Relaxed structures: ScNbC2

One point defect at a time was put into strained ScNbC2: Sc vacancy; Nb vacancy. The perfect cell has 28 atoms. Its lattice was held, and the atoms relaxed.

ScNbC2 (R-3m), under +1% of biaxial strain in the (0001) plane ({111} on the underlying cubic axes), relaxed in PBEsol (GPAW):
{"group": "R-3m", "cell": {"a": 3.207, "c": 15.648}, "sites": [["C", "6c", 0, 0, 0.2454], ["Nb", "3b", 0, 0, 0.5], ["Sc", "3a", 0, 0, 0]]}

A neutral Sc vacancy in ScNbC2 (R-3m), under +1% of biaxial strain in the (0001) plane ({111} on the underlying cubic axes), 28-atom cell, relaxed in PBEsol (GPAW):
{"group": "R-3", "cell": {"a": 8.485, "c": 15.648}, "sites": [["C", "6c", 0, 0, 0.2444], ["C", "18f", 0.045, 0.2368, 0.4205], ["C", "18f", 0.0485, 0.2429, 0.9087], ["Nb", "3b", 0, 0, 0.5], ["Nb", "18f", 0.049, 0.2353, 0.1654], ["Sc", "18f", 0.0498, 0.2424, 0.6663]]}
